Crystal record: Cd2Hg3STe4 (Cm)

The starting structure is that of HgTe (F-43m), with 1/5 of the Te replaced by S and 2/5 of the Hg replaced by Cd in one ordered arrangement.

How was it computed?
Structure relaxed by r2SCAN in our DFT code. Also run on that structure: the hybrid HSE06 (VASP). Relaxed separately: PBEsol (our DFT code).

Computing times, on virtual CPUs of a shared AMD EPYC server
Method | k-points | One run
r2SCAN (our DFT code) | 6×4×6 | 2.2 min on 2 CPUs
r2SCAN (VASP) | 6×4×6 | not given
PBEsol (our DFT code) | 6×4×6 | 2.9 min on 1 CPU
r2SCAN+D4 (our DFT code) | 6×4×6 | 2.3 min on 1 CPU
HSE06 (VASP) | 3×2×3 | not given
One run is the wall time to compute the 10-atom cell from scratch, at fixed geometry with those k-points, plus any analysis of its bands, orbitals and charges, which differs between methods.

Spin-orbit coupling is left out of the properties listed below, though the crystal holds Hg and Te. The formation energy's elemental references include the S8 molecule.

Where are the atoms?
The crystal is monoclinic (Cm). Its primitive cell in extended XYZ format, in Å:
10
Lattice="0 4.5595 0 -1.7404 0 6.1613 11.8414 -2.2798 0.0266" pbc="T T T"
S 3.945 2.28 2.769
Cd 10.088 2.28 6.103
Cd 1.576 2.28 3.701
Te -0.315 2.28 1.555
Te 0.968 0 5.265
Te 6.932 0 0.337
Te 8.221 2.28 4.001
Hg 4.323 0 1.447
Hg 5.474 2.28 4.85
Hg 8.858 0 2.451

What does the calculation predict?
Band gap (eV): r2SCAN gives 0.00, HSE06 gives 0.38, PBEsol gives 0.00
Formation energy (eV/atom): r2SCAN gives −0.347, PBEsol gives −0.247
Volume per atom (Å³): r2SCAN gives 33.29, PBEsol gives 32.31
Bulk modulus (GPa): PBEsol gives 44
Shear modulus (GPa): PBEsol gives 14
Debye temperature from elasticity (K): PBEsol gives 150

It has no band gap in r2SCAN.

What is known of its stability?
At 0 K, PBEsol finds no imaginary vibration at the zone centre.